Computed properties of LaPbAlTiO6 (P4/nmm)

This crystal was built from LaPbAlTiO6 (F-43m) by rearranging the Al and Ti atoms into a pattern of space group P4/nmm.

r2SCAN: meta-GGA DFT (VASP), gave the structure
HSE06: hybrid DFT (VASP), at the r2SCAN geometry
PBEsol: plane-wave DFT (VASP), relaxed for itself

Computing times, on virtual CPUs of a shared Intel Xeon server
Method | k-points | One run
r2SCAN (VASP) | 4×4×3 | 9.7 min on 2 CPUs
PBEsol (VASP) | 4×4×3 | 5 min on 1 CPU
SCAN (VASP) | 4×4×3 | 9.7 min on 1 CPU
HSE06 (VASP) | 2×2×2 | 4.8 min on 8 CPUs
One run is the wall time to compute the 20-atom cell from scratch, at fixed geometry with those k-points, plus any analysis of its bands, orbitals and charges, which differs between methods.

A machine-learned potential finds that this structure, once disturbed, distorts and gains at least 11 meV per atom. Spin-orbit coupling is left out of the properties listed below, though the crystal holds Pb.

{"space_group": "P4/nmm (No. 129, origin choice 1)", "abc_angstrom": [5.477, 5.477, 7.714], "angles": [90, 90, 90], "sites": [["O", "4f", 0, 0, 0.246], ["O", "4d", 0.25, 0.25, 0], ["O", "4e", 0.25, 0.25, 0.5], ["Al", "2a", 0, 0, 0], ["Ti", "2b", 0, 0, 0.5], ["La", "2c", 0.5, 0, 0.2335], ["Pb", "2c", 0, 0.5, 0.235]]}

Method | Band gap (eV) | Formation energy (eV/atom) | Volume per atom (Å³) | Harmonic-mean hole mass (m_e)
r2SCAN | 1.94 | −3.097 | 11.57 | 0.98
HSE06 | 2.77 | n/a | n/a | n/a
PBEsol | 1.55 | −2.901 | 11.43 | n/a

In r2SCAN the gap is nearly direct in this ordered cell; the valence edge is mainly O p and Pb s; the conduction edge is mainly Ti d.

At 0 K, the machine-learned potential MACE-MPA-0 finds it unstable, with imaginary vibration at the zone centre (down to 155i cm⁻¹). In r2SCAN another ordering, of space group I-4m2, lies 9 meV/atom lower.